Relaxed structures: TmCd

Films of TmCd with (110) faces were cut to different thicknesses. Each has the bulk's composition, and bare surfaces. The in-plane lattice was held at the bulk's, and all atoms relaxed.

TmCd (Pm-3m), spin-polarized, relaxed in PBEsol:
{"group": "Pm-3m", "cell": {"a": 3.696}, "sites": [["Cd", "1b", 0.5, 0.5, 0.5], ["Tm", "1a", 0, 0, 0]]}

TmCd (Pm-3m), spin-polarized, relaxed in r2SCAN:
{"group": "Pm-3m", "cell": {"a": 3.728}, "sites": [["Cd", "1b", 0.5, 0.5, 0.5], ["Tm", "1a", 0, 0, 0]]}

The (110) surface of TmCd (Pm-3m), 5.2 Å film, spin-polarized, relaxed in PBEsol:
4
Lattice="3.6961 0 0 0 5.227 0 0 0 15.6149" pbc="T T F"
Tm 0 2.614 6.504
Cd 1.848 0 6.605
Cd 1.848 2.614 9.01
Tm 0 0 9.11

The (110) surface of TmCd (Pm-3m), 5.2 Å film, spin-polarized, relaxed in r2SCAN (doubtful):
4
Lattice="3.728 0 0 0 5.2722 0 0 0 15.6149" pbc="T T F"
Tm 0 2.636 6.548
Cd 1.864 0 6.553
Tm 0 0 9.067
Cd 1.864 2.636 9.062
